Orthorhombic In2AsPS6 from first principles

This crystal was derived from TlPS3 (Immm) by replacing Tl by In, then replacing 50% of the P by As in an ordered pattern, then rearranging the As and P atoms into a pattern of space group Pmmn.

The geometry is from HSE06 (VASP, 450 eV cutoff) under symmetry constraints. Values from r2SCAN (VASP) and the machine-learned potential PET-OMAD-S follow a separate relaxation.

Computing times, on virtual CPUs of a shared AMD EPYC server
Method | k-points | One run
HSE06 (VASP) | 2×2×2 | 9.8 min on 16 CPUs
r2SCAN (VASP) | 3×3×2 | 7.4 min on 2 CPUs
N12-SX (VASP) | 2×2×1 | 3.7 min on 6 CPUs
PET-OMAD-S | n/a | under 1 s on 1 CPU
One run is the wall time to compute the 20-atom cell from scratch, at fixed geometry with those k-points, plus any analysis of its bands, orbitals and charges, which differs between methods. Semilocal runs correct the energies, forces and stresses of HSE06 (VASP) for a coarse k-mesh, and a single run's time leaves them out.

The formation energy's elemental references include orthorhombic P and the S8 molecule. The HSE06 k-mesh is coarse, which can put its gap about 0.05 eV off.

Property | Method and value
Band gap (eV) | HSE06 gives 1.95, r2SCAN gives 1.16
Formation energy (eV/atom) | HSE06 gives −0.180, r2SCAN gives −0.230, PET-OMAD-S gives −0.139
Volume per atom (Å³) | HSE06 gives 26.72, r2SCAN gives 25.43, PET-OMAD-S gives 23.24
Harmonic-mean electron mass (m_e) | r2SCAN gives 1.072

In HSE06 the gap is indirect; the conduction edge is mainly S p and As s. PBEsol in the program VASP disagrees on the band gap, giving 0.51 eV.

At 0 K, PBEsol in the program VASP finds a vibration that is very soft or unstable.

The crystal is orthorhombic, Pmmn (No. 59, origin choice 1), with a = 7.195 Å, b = 8.124 Å, c = 9.145 Å. Its sites are As 2a (0, 0, 0.083); P 2a (0, 0, 0.414); S 4e (0, 0.194, 0.258), 4f (0.244, 0, 0.958), 4f (0.230, 0, 0.531); In 4e (0, 0.247, 0.743). In has 4 S at 3.24 to 3.31 Å; As has 4 S at 2.09 to 2.25 Å; P has 4 S at 1.97 to 2.12 Å.